Relaxed structures: ZrSiO4

Films of ZrSiO4 with (001) faces were cut to different thicknesses. Each has the bulk's composition, and bare surfaces. The in-plane lattice was held at the bulk's, and all atoms relaxed.

ZrSiO4 (I41/a), relaxed in PBE (Quantum ESPRESSO):
{"group": "I4_1/a", "origin": 2, "cell": {"a": 4.769, "c": 10.617}, "sites": [["O", "16f", 0.1582, 0.009, 0.2977], ["Si", "4b", 0, 0.25, 0.625], ["Zr", "4a", 0, 0.25, 0.125]]}

The (001) surface of ZrSiO4 (I41/a), 5.3 Å film, relaxed in PBE (Quantum ESPRESSO):
12
Lattice="4.7688 0 0 0 4.7688 0 0 0 17.2962" pbc="T T F"
O 1.173 1.437 6.484
O 3.596 3.332 6.484
Si 0 2.384 7.193
Zr 2.384 0 7.393
O 3.948 1.183 8.044
O 0.821 3.585 8.044
O 1.564 1.183 9.252
O 3.205 3.585 9.252
Zr 0 0 9.903
Si 2.384 2.384 10.104
O 3.557 1.437 10.813
O 1.211 3.332 10.813

The (001) surface of ZrSiO4 (I41/a), 8.0 Å film, relaxed in PBE (Quantum ESPRESSO):
18
Lattice="4.7688 0 0 0 4.7688 0 0 0 19.9511" pbc="T T F"
O 1.162 1.434 6.465
O 3.606 3.334 6.465
Si 0 2.384 7.185
Zr 2.384 0 7.373
O 3.947 1.2 8.059
O 0.822 3.569 8.059
O 1.608 1.131 9.196
O 3.161 3.638 9.196
Zr 0 0 9.976
Si 2.384 2.384 9.976
O 3.638 1.608 10.755
O 1.131 3.161 10.755
O 1.2 0.822 11.892
O 3.569 3.947 11.892
Zr 0 2.384 12.579
Si 2.384 0 12.766
O 3.334 1.162 13.486
O 1.434 3.606 13.486

The (001) surface of ZrSiO4 (I41/a), 10.6 Å film, relaxed in PBE (Quantum ESPRESSO):
24
Lattice="4.7688 0 0 0 4.7688 0 0 0 22.6061" pbc="T T F"
O 1.16 1.435 6.462
O 3.608 3.334 6.462
Si 0 2.384 7.185
Zr 2.384 0 7.369
O 3.948 1.201 8.062
O 0.821 3.568 8.062
O 1.612 1.133 9.183
O 3.157 3.636 9.183
Zr 0 0 9.97
Si 2.384 2.384 9.965
O 3.625 1.622 10.776
O 1.144 3.146 10.776
O 1.144 0.762 11.831
O 3.625 4.007 11.831
Si 2.384 0 12.641
Zr 0 2.384 12.636
O 3.157 1.251 13.423
O 1.612 3.517 13.423
O 0.821 1.184 14.544
O 3.948 3.585 14.544
Zr 2.384 2.384 15.237
Si 0 0 15.421
O 3.608 0.95 16.144
O 1.16 3.819 16.144
